Relaxed structures: Cd3SeTe2

In Cd3SeTe2, one Te atom in 8 (site 2 of 3) was replaced by P, As or Bi. All runs used one cell of 24 atoms, in which the atoms and the lattice relaxed.

P substituting for Te (site 2 of 3) in Cd3SeTe2 (P-4m2), 1 in 8, relaxed in r2SCAN:
24
Lattice="4.4777 4.4813 0 -4.4777 4.4813 0 0 4.4813 19.1859" pbc="T T T"
Te -2.239 6.722 0.039
Te 2.239 6.722 0.092
Cd 2.239 4.45 1.786
Cd -2.239 4.513 1.786
Se 0 4.481 3.233
Se 0 8.963 3.233
Cd -0.189 2.241 4.743
Cd 0.189 6.722 4.743
Te -2.239 6.722 6.248
P 2.239 6.722 6.219
Cd -2.239 4.27 7.698
Cd 2.239 4.693 7.698
Te 0 4.481 9.467
Te 0 8.963 9.467
Cd -0.031 6.722 11.173
Cd 0.031 11.203 11.173
Te -2.239 6.722 12.916
Te 2.239 6.722 12.864
Cd 2.239 8.94 14.604
Cd -2.239 8.985 14.604
Se 0 4.481 16.073
Se 0 8.963 16.073
Cd -0.022 6.722 17.558
Cd 0.022 11.203 17.558

P substituting for Te (site 2 of 3) in Cd3SeTe2 (P-4m2), 1 in 8, relaxed in PBEsol:
24
Lattice="4.4313 4.4359 0 -4.4313 4.4359 0 0 4.4359 19.0095" pbc="T T T"
Te -2.216 6.654 0.039
Te 2.216 6.654 0.094
Cd 2.216 4.405 1.769
Cd -2.216 4.467 1.769
Se 0 4.436 3.209
Se 0 8.872 3.209
Cd -0.183 2.218 4.705
Cd 0.183 6.654 4.705
Te -2.216 6.654 6.197
P 2.216 6.654 6.166
Cd -2.216 4.229 7.632
Cd 2.216 4.642 7.632
Te 0 4.436 9.377
Te 0 8.872 9.377
Cd -0.032 6.654 11.066
Cd 0.032 11.09 11.066
Te 2.216 6.654 12.736
Te -2.216 6.654 12.793
Cd 2.216 8.848 14.463
Cd -2.216 8.896 14.463
Se 0 4.436 15.923
Se 0 8.872 15.923
Cd -0.022 6.654 17.396
Cd 0.022 11.09 17.396

P substituting for Te (site 2 of 3) in Cd3SeTe2 (P-4m2), 1 in 8, relaxed in HSE06:
24
Lattice="4.4815 4.485 0 -4.4815 4.485 0 0 4.485 19.2279" pbc="T T T"
Te -2.241 6.728 0.038
Te 2.241 6.728 0.085
Cd -2.241 4.515 1.782
Cd 2.241 4.455 1.782
Se 0 4.485 3.237
Se 0 8.97 3.237
Cd -0.186 2.243 4.751
Cd 0.186 6.728 4.751
P 2.241 6.728 6.239
Te -2.241 6.728 6.27
Cd -2.241 4.276 7.726
Cd 2.241 4.694 7.726
Te 0 4.485 9.492
Te 0 8.97 9.492
Cd -0.029 6.728 11.202
Cd 0.029 11.213 11.202
Te -2.241 6.728 12.938
Te 2.241 6.728 12.891
Cd -2.241 8.99 14.631
Cd 2.241 8.95 14.631
Se 0 4.485 16.104
Se 0 8.97 16.104
Cd -0.019 6.728 17.597
Cd 0.019 11.213 17.597

As substituting for Te (site 2 of 3) in Cd3SeTe2 (P-4m2), 1 in 8, relaxed in r2SCAN:
24
Lattice="4.4699 4.4888 0 -4.4699 4.4888 0 0 4.4888 19.3561" pbc="T T T"
Te -2.235 6.733 0.019
Te 2.235 6.733 0.056
Cd -2.235 4.511 1.748
Cd 2.235 4.467 1.748
Se 0 4.489 3.212
Se 0 8.978 3.212
Cd -0.146 2.244 4.708
Cd 0.146 6.733 4.708
Te -2.235 6.733 6.306
As 2.235 6.733 6.296
Cd -2.235 4.333 7.848
Cd 2.235 4.645 7.848
Te 0 4.489 9.608
Te 0 8.978 9.608
Cd -0.022 6.733 11.314
Cd 0.022 11.222 11.314
Te 2.235 6.733 13.015
Te -2.235 6.733 13.05
Cd -2.235 8.993 14.741
Cd 2.235 8.962 14.741
Se 0 4.489 16.215
Se 0 8.978 16.215
Cd -0.015 6.733 17.694
Cd 0.015 11.222 17.694

As substituting for Te (site 2 of 3) in Cd3SeTe2 (P-4m2), 1 in 8, relaxed in PBEsol:
24
Lattice="4.4356 4.4465 0 -4.4356 4.4465 0 0 4.4465 19.1203" pbc="T T T"
Te -2.218 6.67 0.024
Te 2.218 6.67 0.057
Cd 2.218 4.427 1.734
Cd -2.218 4.466 1.734
Se 0 4.446 3.18
Se 0 8.893 3.18
Cd -0.135 2.223 4.664
Cd 0.135 6.67 4.664
Te -2.218 6.67 6.233
As 2.218 6.67 6.214
Cd -2.218 4.296 7.75
Cd 2.218 4.597 7.75
Te 0 4.446 9.483
Te 0 8.893 9.483
Cd -0.021 6.67 11.17
Cd 0.021 11.116 11.17
Te 2.218 6.67 12.847
Te -2.218 6.67 12.883
Cd -2.218 8.908 14.556
Cd 2.218 8.878 14.556
Se 0 4.446 16.015
Se 0 8.893 16.015
Cd -0.014 6.67 17.481
Cd 0.014 11.116 17.481

As substituting for Te (site 2 of 3) in Cd3SeTe2 (P-4m2), 1 in 8, relaxed in HSE06:
24
Lattice="4.4751 4.4883 0 -4.4751 4.4883 0 0 4.4883 19.4179" pbc="T T T"
Te -2.238 6.732 0.015
Te 2.238 6.732 0.047
Cd -2.238 4.509 1.743
Cd 2.238 4.468 1.743
Se 0 4.488 3.216
Se 0 8.977 3.216
Cd -0.14 2.244 4.717
Cd 0.14 6.732 4.717
Te -2.238 6.733 6.334
As 2.238 6.732 6.319
Cd -2.238 4.335 7.893
Cd 2.238 4.642 7.893
Te 0 4.488 9.646
Te 0 8.977 9.646
Cd -0.021 6.733 11.358
Cd 0.021 11.221 11.358
Te -2.238 6.733 13.088
Te 2.238 6.732 13.056
Cd -2.238 8.991 14.784
Cd 2.238 8.963 14.784
Se 0 4.488 16.262
Se 0 8.977 16.262
Cd -0.013 6.732 17.75
Cd 0.013 11.221 17.75

Bi substituting for Te (site 2 of 3) in Cd3SeTe2 (P-4m2), 1 in 8, relaxed in r2SCAN:
24
Lattice="4.5 4.4999 0 -4.5 4.4999 0 0 4.4999 19.6544" pbc="T T T"
Cd -2.25 4.487 1.659
Cd 2.25 4.513 1.659
Se 0 4.5 3.127
Se 0 9 3.127
Cd -0.02 2.25 4.607
Cd 0.02 6.75 4.607
Te -2.25 6.75 6.389
Bi 2.25 6.75 6.399
Cd -2.25 4.496 8.171
Cd 2.25 4.504 8.171
Te 0 4.5 9.89
Te 0 9 9.89
Cd 0.014 6.75 11.602
Cd -0.014 11.25 11.602
Te -2.25 6.75 13.285
Te 2.25 6.75 13.313
Cd -2.25 8.989 14.999
Cd 2.25 9.011 14.999
Se 0 4.5 16.46
Se 0 9 16.46
Cd 0.01 6.75 17.929
Cd -0.01 11.25 17.929
Te -2.25 6.75 19.605
Te 2.25 6.75 19.631

Bi substituting for Te (site 2 of 3) in Cd3SeTe2 (P-4m2), 1 in 8, relaxed in PBEsol:
24
Lattice="4.453 4.4543 0 -4.453 4.4543 0 0 4.4543 19.4829" pbc="T T T"
Cd -2.226 4.439 1.645
Cd 2.226 4.47 1.645
Se 0 4.454 3.103
Se 0 8.909 3.103
Cd -0.016 2.227 4.571
Cd 0.016 6.682 4.571
Te -2.226 6.682 6.338
Bi 2.226 6.681 6.351
Cd 2.226 4.449 8.102
Cd -2.226 4.459 8.102
Te 0 4.454 9.802
Te 0 8.909 9.802
Cd 0.018 6.682 11.497
Cd -0.018 11.136 11.497
Te -2.226 6.681 13.159
Te 2.226 6.681 13.195
Cd -2.226 8.896 14.862
Cd 2.226 8.922 14.862
Se 0 4.454 16.314
Se 0 8.909 16.314
Cd 0.012 6.681 17.773
Cd -0.012 11.136 17.773
Te -2.226 6.682 19.432
Te 2.226 6.682 19.463
